Crystal record: HfTiNi4 (F-43m)

The starting structure is a calculated one from the Alexandria database (agm001186319).

Our DFT code relaxed the cell in r2SCAN, with our DFT code's soft PAW datasets, plane waves to 500 eV, Gaussian smearing of 0.1 eV. A copy was also relaxed with the hybrid HSE06 (our DFT code) and PBEsol (our DFT code).

Computing times, on virtual CPUs of a shared AMD EPYC server
Method | k-points | One run
r2SCAN (our DFT code) | 9×9×9 | 43 s on 1 CPU
r2SCAN (VASP) | 9×9×9 | not given
PBEsol (our DFT code) | 9×9×9 | 24 s on 1 CPU
SCAN (VASP) | 9×9×9 | not given
MS1 (VASP) | 9×9×9 | not given
HSE06 (our DFT code) | 7×7×7 | 70 s on 4 CPUs
HSE12s (our DFT code) | 7×7×7 | 53 s on 4 CPUs
RPA@r2SCAN (VASP) | n/a | not given
One run is the wall time to compute the 6-atom cell from scratch, at fixed geometry with those k-points, plus any analysis of its bands, orbitals and charges, which differs between methods. The RPA's time for a cell covers about twenty starts of its program, on the primitive cell and several k-meshes, which count as one run.

The properties listed below are for a state with no moment on Ni. HSE06 tends to make a metal's bands too wide and its moments too large, so a GGA is often nearer to measurement. The density of states is a broadened average over interpolated bands, and can be 20% or more from the value at the Fermi level itself.

data_HfTiNi4
_symmetry_space_group_name_H-M 'F-43m'
_symmetry_Int_Tables_number 216
_cell_length_a 6.758
_cell_length_b 6.758
_cell_length_c 6.758
_cell_angle_alpha 90
_cell_angle_beta 90
_cell_angle_gamma 90
loop_
_atom_site_label
_atom_site_fract_x
_atom_site_fract_y
_atom_site_fract_z
Ti1 0.25 0.25 0.25
Ni1 0.1245 0.1245 0.6245
Hf1 0 0 0

At 0 K, r2SCAN finds no imaginary vibration at the zone centre, though HSE06 finds it unstable against strain. The RPA's numerical error is about 5 meV per atom in a crystal with a clear gap and 15 in one without, or at times three times that, so it doesn't resolve smaller differences. Its formation energies count from magnetic elements whose own energies can be 0.1 to 0.2 eV per atom off. In RPA@r2SCAN (VASP), at the r2SCAN geometry, this crystal's formation energy from the elements is −0.381 eV/atom.

Formation energy (eV/atom): r2SCAN gives −0.406, HSE06 gives −0.294, PBEsol gives −0.446
Volume per atom (Å³): r2SCAN gives 12.86, HSE06 gives 12.89, PBEsol gives 12.69
Bulk modulus (GPa): PBEsol gives 201
Density of states within 0.4 eV of E_F (states/eV per atom): r2SCAN gives 1.02, HSE06 gives 0.59, PBEsol gives 1.13
Shear modulus (GPa): PBEsol gives 83
Debye temperature from elasticity (K): PBEsol gives 411

It has no band gap in r2SCAN, and the states at the Fermi level are mainly Ni d and Ti d. It has none in HSE06 or HSE12s either.